Relaxed structures: NbIr3

The amount of Co in NbIr3 was varied, by putting it in place of one Ir atom in cells of 32, 16 and 8 atoms. In each cell the atoms and the lattice relaxed.

Co substituting for Ir in NbIr3 (Pm-3m), 4.17% Co, relaxed in r2SCAN:
{"group": "P4/mmm", "cell": {"a": 7.786, "c": 7.77}, "sites": [["Co", "1a", 0, 0, 0], ["Ir", "1b", 0, 0, 0.5], ["Ir", "1c", 0.5, 0.5, 0], ["Ir", "1d", 0.5, 0.5, 0.5], ["Ir", "2e", 0, 0.5, 0.5], ["Ir", "2f", 0, 0.5, 0], ["Ir", "8s", 0, 0.2482, 0.2475], ["Ir", "8t", 0.2501, 0.5, 0.2501], ["Nb", "4j", 0.2473, 0.2473, 0], ["Nb", "4k", 0.2503, 0.2503, 0.5]]}

Co substituting for Ir in NbIr3 (Pm-3m), 4.17% Co, relaxed in PBEsol:
{"group": "P4/mmm", "cell": {"a": 7.748, "c": 7.737}, "sites": [["Co", "1a", 0, 0, 0], ["Ir", "1b", 0, 0, 0.5], ["Ir", "1c", 0.5, 0.5, 0], ["Ir", "1d", 0.5, 0.5, 0.5], ["Ir", "2e", 0, 0.5, 0.5], ["Ir", "2f", 0, 0.5, 0], ["Ir", "8s", 0, 0.2481, 0.2478], ["Ir", "8t", 0.2501, 0.5, 0.25], ["Nb", "4j", 0.2471, 0.2471, 0], ["Nb", "4k", 0.2502, 0.2502, 0.5]]}

Co substituting for Ir in NbIr3 (Pm-3m), 8.33% Co, relaxed in r2SCAN:
{"group": "I4/mmm", "cell": {"a": 7.771, "c": 7.74}, "sites": [["Co", "2a", 0, 0, 0], ["Ir", "2b", 0, 0, 0.5], ["Ir", "4c", 0, 0.5, 0], ["Ir", "16n", 0, 0.248, 0.2474], ["Nb", "8h", 0.2469, 0.2469, 0]]}

Co substituting for Ir in NbIr3 (Pm-3m), 8.33% Co, relaxed in PBEsol:
{"group": "I4/mmm", "cell": {"a": 7.732, "c": 7.711}, "sites": [["Co", "2a", 0, 0, 0], ["Ir", "2b", 0, 0, 0.5], ["Ir", "4c", 0, 0.5, 0], ["Ir", "16n", 0, 0.248, 0.2478], ["Nb", "8h", 0.2468, 0.2468, 0]]}

Co substituting for Ir in NbIr3 (Pm-3m), 16.7% Co, relaxed in r2SCAN:
{"group": "I4/mmm", "cell": {"a": 5.479, "c": 7.679}, "sites": [["Co", "2b", 0, 0, 0.5], ["Ir", "2a", 0, 0, 0], ["Ir", "8f", 0.25, 0.25, 0.25], ["Nb", "4c", 0, 0.5, 0]]}

Co substituting for Ir in NbIr3 (Pm-3m), 16.7% Co, relaxed in PBEsol:
{"group": "I4/mmm", "cell": {"a": 5.449, "c": 7.658}, "sites": [["Co", "2b", 0, 0, 0.5], ["Ir", "2a", 0, 0, 0], ["Ir", "8f", 0.25, 0.25, 0.25], ["Nb", "4c", 0, 0.5, 0]]}
